Monoclinic Sn5ZnO6 from first principles

This crystal was derived from Mg5ZnO6 (Cm; itself made from MgO by substitution) by replacing Mg by Sn.

Method
The DFT code relaxed the cell in PBEsol, with the DFT code's soft PAW datasets, plane waves to 420 eV, Gaussian smearing of 0.1 eV. That geometry also served for the hybrid HSE06. A copy was also relaxed with the machine-learned potential MACE-MPA-0.

Computing times, on virtual CPUs of a shared Intel Xeon (Granite Rapids) server
Method | k-points | One run
PBEsol | 9×9×4 | 3.1 min on 2 CPUs
r2SCAN | 9×9×4 | 6.8 min on 1 CPU
HSE06 | 5×5×2 | 3.5 min on 6 CPUs
MACE-MPA-0 | n/a | under 1 s on 1 CPU
One run is the wall time to compute the 12-atom cell from scratch, at fixed geometry with those k-points, plus any analysis of its bands, orbitals and charges, which differs between methods.

An atom moved by 2.8 Å as the cell relaxed, so its bonds may not be those that it was built with. The cell's proportions changed by 83% as it relaxed. The HSE06 k-mesh misses a band edge, which was reached by a step of 0.54 eV along the PBEsol bands. In PBEsol, the conduction edge lies off the points of symmetry and was only roughly located, which at times puts the electron mass 10% or more off.

Structure
Monoclinic, Cm (No. 8), with a = 13.845 Å, b = 3.296 Å, c = 11.021 Å, β = 119.4°
O 2a (0.4431, 0, 0.8011), 2a (0.1211, 0, 0.9669), 2a (0.2264, 0, 0.2930), 2a (0.8161, 0, 0.5757), 2a (0.8248, 0, 0.1499), 2a (0.5207, 0, 0.1488)
Sn 2a (0.2647, 0, 0.6551), 2a (0.2947, 0, 0.0145), 2a (0.0735, 0, 0.2917), 2a (0.0074, 0, 0.7320), 2a (0.8394, 0, 0.3594)
Zn 2a (0.5682, 0, 0.0117)

Stability
At 0 K, MACE-MPA-0 finds almost no stiffness against one strain.

Properties
Method | Band gap (eV) | Formation energy (eV/atom) | Volume per atom (Å³) | Harmonic-mean electron mass (m_e)
PBEsol | 0.83 | −1.256 | 18.26 | 0.619
HSE06 | 1.39 | n/a | n/a | n/a
MACE-MPA-0 | n/a | −1.353 | 19.50 | n/a

In PBEsol the gap is indirect; the valence edge is mainly Sn s and O p; the conduction edge is mainly Sn p and O p.